Relaxed structures: RuNiGaAl

The amount of Sn in RuNiGaAl was varied, by putting it in place of one Al atom in cells of 32 and 16 atoms. In each cell the atoms and the lattice relaxed.

RuNiGaAl (Pmmm), relaxed in N12 (VASP):
{"group": "Pmmm", "cell": {"a": 2.992, "b": 4.084, "c": 4.107}, "sites": [["Al", "1d", 0.5, 0, 0.5], ["Ga", "1f", 0.5, 0.5, 0], ["Ni", "1a", 0, 0, 0], ["Ru", "1g", 0, 0.5, 0.5]]}

RuNiGaAl (Pmmm), relaxed in HSE06 (our DFT code):
{"group": "Pmmm", "cell": {"a": 3.032, "b": 4.06, "c": 4.083}, "sites": [["Al", "1d", 0.5, 0, 0.5], ["Ga", "1f", 0.5, 0.5, 0], ["Ni", "1a", 0, 0, 0], ["Ru", "1g", 0, 0.5, 0.5]]}

RuNiGaAl (Pmmm), relaxed in AM05 (SIESTA):
{"group": "Pmmm", "cell": {"a": 3.021, "b": 4.075, "c": 4.092}, "sites": [["Al", "1d", 0.5, 0, 0.5], ["Ga", "1f", 0.5, 0.5, 0], ["Ni", "1a", 0, 0, 0], ["Ru", "1g", 0, 0.5, 0.5]]}

Sn substituting for Al in RuNiGaAl (Pmmm), 12.5% Sn, relaxed in r2SCAN (our DFT code):
{"group": "Immm", "cell": {"a": 8.218, "b": 8.235, "c": 12.155}, "sites": [["Al", "2a", 0, 0, 0], ["Al", "2b", 0, 0.5, 0.5], ["Al", "2c", 0, 0, 0.5], ["Al", "4i", 0, 0, 0.2515], ["Al", "4j", 0, 0.5, 0.2529], ["Ga", "8k", 0.25, 0.25, 0.25], ["Ga", "8n", 0.2471, 0.2575, 0.5], ["Ni", "8m", 0.2463, 0, 0.372], ["Ni", "8m", 0.2499, 0.5, 0.3731], ["Ru", "8l", 0, 0.2451, 0.1266], ["Ru", "8l", 0, 0.2497, 0.3753], ["Sn", "2d", 0, 0.5, 0]]}

Sn substituting for Al in RuNiGaAl (Pmmm), 12.5% Sn, relaxed in PBEsol (our DFT code):
{"group": "Immm", "cell": {"a": 8.213, "b": 8.232, "c": 12.098}, "sites": [["Al", "2a", 0, 0, 0], ["Al", "2b", 0, 0.5, 0.5], ["Al", "2c", 0, 0, 0.5], ["Al", "4i", 0, 0, 0.2516], ["Al", "4j", 0, 0.5, 0.2528], ["Ga", "8k", 0.25, 0.25, 0.25], ["Ga", "8n", 0.2472, 0.2573, 0.5], ["Ni", "8m", 0.2462, 0, 0.3722], ["Ni", "8m", 0.25, 0, 0.127], ["Ru", "8l", 0, 0.2451, 0.1266], ["Ru", "8l", 0, 0.2498, 0.3753], ["Sn", "2d", 0, 0.5, 0]]}

Sn substituting for Al in RuNiGaAl (Pmmm), 12.5% Sn, relaxed in N12 (VASP):
{"group": "Immm", "cell": {"a": 8.235, "b": 8.273, "c": 12.015}, "sites": [["Al", "2a", 0, 0, 0], ["Al", "2b", 0, 0.5, 0.5], ["Al", "2c", 0, 0, 0.5], ["Al", "4i", 0, 0, 0.2499], ["Al", "4j", 0, 0.5, 0.2549], ["Ga", "8k", 0.25, 0.25, 0.25], ["Ga", "8n", 0.2475, 0.2601, 0.5], ["Ni", "8m", 0.2482, 0, 0.3678], ["Ni", "8m", 0.2495, 0.5, 0.3746], ["Ru", "8l", 0, 0.2461, 0.1264], ["Ru", "8l", 0, 0.2474, 0.3757], ["Sn", "2d", 0, 0.5, 0]]}

Sn substituting for Al in RuNiGaAl (Pmmm), 12.5% Sn, relaxed in r2SCAN+rVV10 (our DFT code):
{"group": "Immm", "cell": {"a": 8.195, "b": 8.211, "c": 12.127}, "sites": [["Al", "2a", 0, 0, 0], ["Al", "2b", 0, 0.5, 0.5], ["Al", "2c", 0, 0, 0.5], ["Al", "4i", 0, 0, 0.2516], ["Al", "4j", 0, 0.5, 0.2528], ["Ga", "8k", 0.25, 0.25, 0.25], ["Ga", "8n", 0.2472, 0.2573, 0.5], ["Ni", "8m", 0.2464, 0, 0.3721], ["Ni", "8m", 0.2499, 0.5, 0.3731], ["Ru", "8l", 0, 0.2451, 0.1266], ["Ru", "8l", 0, 0.2497, 0.3753], ["Sn", "2d", 0, 0.5, 0]]}

Sn substituting for Al in RuNiGaAl (Pmmm), 12.5% Sn, relaxed in HSE06 (our DFT code):
{"group": "Immm", "cell": {"a": 8.186, "b": 8.203, "c": 12.193}, "sites": [["Al", "2a", 0, 0, 0], ["Al", "2b", 0, 0.5, 0.5], ["Al", "2d", 0, 0.5, 0], ["Al", "4i", 0, 0, 0.2468], ["Al", "4j", 0, 0.5, 0.2486], ["Ga", "8k", 0.25, 0.25, 0.25], ["Ga", "8n", 0.247, 0.243, 0], ["Ni", "8m", 0.2466, 0.5, 0.128], ["Ni", "8m", 0.2497, 0, 0.1266], ["Ru", "8l", 0, 0.2504, 0.1247], ["Ru", "8l", 0, 0.2548, 0.3734], ["Sn", "2c", 0, 0, 0.5]]}

Sn substituting for Al in RuNiGaAl (Pmmm), 12.5% Sn, relaxed in AM05 (SIESTA):
{"group": "Immm", "cell": {"a": 8.23, "b": 8.253, "c": 12.097}, "sites": [["Al", "2a", 0, 0, 0], ["Al", "2b", 0, 0.5, 0.5], ["Al", "2d", 0, 0.5, 0], ["Al", "4i", 0, 0, 0.2476], ["Al", "4j", 0, 0.5, 0.2481], ["Ga", "8k", 0.25, 0.25, 0.25], ["Ga", "8n", 0.2473, 0.2433, 0], ["Ni", "8m", 0.2458, 0.5, 0.1277], ["Ni", "8m", 0.2498, 0.5, 0.3727], ["Ru", "8l", 0, 0.2501, 0.1247], ["Ru", "8l", 0, 0.2555, 0.3733], ["Sn", "2c", 0, 0, 0.5]]}

Sn substituting for Al in RuNiGaAl (Pmmm), 25% Sn, relaxed in r2SCAN (our DFT code):
{"group": "Immm", "cell": {"a": 6.079, "b": 8.262, "c": 8.338}, "sites": [["Al", "2a", 0, 0, 0], ["Al", "2b", 0, 0.5, 0.5], ["Al", "2c", 0, 0, 0.5], ["Ga", "8l", 0, 0.2478, 0.2567], ["Ni", "8n", 0.2463, 0.2541, 0.5], ["Ru", "8m", 0.2473, 0, 0.2452], ["Sn", "2d", 0, 0.5, 0]]}

Sn substituting for Al in RuNiGaAl (Pmmm), 25% Sn, relaxed in PBEsol (our DFT code):
{"group": "Immm", "cell": {"a": 6.052, "b": 8.254, "c": 8.332}, "sites": [["Al", "2a", 0, 0, 0], ["Al", "2b", 0, 0.5, 0.5], ["Al", "2c", 0, 0, 0.5], ["Ga", "8l", 0, 0.248, 0.2566], ["Ni", "8n", 0.2468, 0.2543, 0.5], ["Ru", "8m", 0.2473, 0, 0.2453], ["Sn", "2d", 0, 0.5, 0]]}

Sn substituting for Al in RuNiGaAl (Pmmm), 25% Sn, relaxed in N12 (VASP):
{"group": "Immm", "cell": {"a": 6.021, "b": 8.266, "c": 8.377}, "sites": [["Al", "2a", 0, 0, 0], ["Al", "2b", 0, 0.5, 0.5], ["Al", "2c", 0, 0, 0.5], ["Ga", "8l", 0, 0.2483, 0.2603], ["Ni", "8n", 0.2434, 0.2528, 0.5], ["Ru", "8m", 0.247, 0, 0.2449], ["Sn", "2d", 0, 0.5, 0]]}

Sn substituting for Al in RuNiGaAl (Pmmm), 25% Sn, relaxed in r2SCAN+rVV10 (our DFT code):
{"group": "Immm", "cell": {"a": 6.064, "b": 8.238, "c": 8.313}, "sites": [["Al", "2a", 0, 0, 0], ["Al", "2b", 0, 0.5, 0.5], ["Al", "2c", 0, 0, 0.5], ["Ga", "8l", 0, 0.2479, 0.2565], ["Ni", "8n", 0.2464, 0.254, 0.5], ["Ru", "8m", 0.2473, 0, 0.2452], ["Sn", "2d", 0, 0.5, 0]]}

Sn substituting for Al in RuNiGaAl (Pmmm), 25% Sn, relaxed in HSE06 (our DFT code):
{"group": "Immm", "cell": {"a": 6.104, "b": 8.224, "c": 8.301}, "sites": [["Al", "2a", 0, 0, 0], ["Al", "2b", 0, 0.5, 0.5], ["Al", "2c", 0, 0, 0.5], ["Ga", "8l", 0, 0.2477, 0.2562], ["Ni", "8n", 0.2458, 0.2535, 0.5], ["Ru", "8m", 0.2474, 0, 0.2451], ["Sn", "2d", 0, 0.5, 0]]}

Sn substituting for Al in RuNiGaAl (Pmmm), 25% Sn, relaxed in AM05 (SIESTA):
{"group": "Immm", "cell": {"a": 6.054, "b": 8.275, "c": 8.354}, "sites": [["Al", "2a", 0, 0, 0], ["Al", "2b", 0, 0.5, 0.5], ["Al", "2c", 0, 0, 0.5], ["Ga", "8l", 0, 0.2479, 0.2556], ["Ni", "8n", 0.2463, 0.2547, 0.5], ["Ru", "8m", 0.2471, 0, 0.2449], ["Sn", "2d", 0, 0.5, 0]]}
